TaPd3 (Pmmn)

TaPd3 was modelled from TaNi3 (Pmmn) by replacing Ni by Pd.

Method
Our DFT code relaxed the cell in r2SCAN, with our DFT code's soft PAW datasets, plane waves to 500 eV, Gaussian smearing of 0.1 eV. A copy was also relaxed with the hybrid HSE06 (our DFT code), PBEsol (our DFT code) and the machine-learned potential PET-OMat-S.

Computing times, on virtual CPUs of a shared AMD EPYC server
Method | k-points | One run
r2SCAN (our DFT code) | 9×8×8 | 2 min on 1 CPU
r2SCAN (VASP) | 9×8×8 | not given
PBEsol (our DFT code) | 9×8×8 | 79 s on 1 CPU
MS1 (VASP) | 9×8×8 | not given
r2SCAN+rVV10 (our DFT code) | 9×8×8 | 73 s on 1 CPU
HISS (our DFT code) | 7×7×7 | 51 s on 8 CPUs
HSE06 (our DFT code) | 7×7×7 | 52 s on 8 CPUs
PET-OMat-S | n/a | under 1 s on 1 CPU
One run is the wall time to compute the 8-atom cell from scratch, at fixed geometry with those k-points, plus any analysis of its bands, orbitals and charges, which differs between methods.

HSE06 tends to make a metal's bands too wide and its moments too large, so a GGA is often nearer to measurement. The density of states is a broadened average over interpolated bands, and can be 20% or more from the value at the Fermi level itself.

Structure
The crystal is orthorhombic (Pmmn). Its primitive cell in POSCAR format:
TaPd3
1.0
4.5622 0 0
0 5.4905 0
0 0 4.8599
Pd Ta
6 2
Direct
0.5 0 0.1578
0 0.5 0.8422
0.5 0.2501 0.6639
0 0.2499 0.3361
0.5 0.7499 0.6639
0 0.7501 0.3361
0.5 0.5 0.1561
0 0 0.8439

Stability
At 0 K, PBEsol finds no imaginary vibration at the zone centre.

Properties
Property | r2SCAN | HSE06 | PBEsol | PET-OMat-S
Formation energy (eV/atom) | −0.475 | −0.605 | −0.507 | −0.496
Volume per atom (Å³) | 15.22 | 15.15 | 14.96 | 15.53
Bulk modulus (GPa) | 226 | 225 | 236 | 209
Density of states at E_F (states/eV per atom) | 0.50 | 0.38 | 0.53 | n/a
Shear modulus (GPa) | 76 | 77 | 83 | 81
Debye temperature from elasticity (K) | 319 | 320 | 332 | 330
Highest phonon at Γ (cm⁻¹) | n/a | 230 | 229 | 219

It has no band gap in r2SCAN, and the states at the Fermi level are mainly Ta d and Pd d. It has none in HISS or HSE06 either.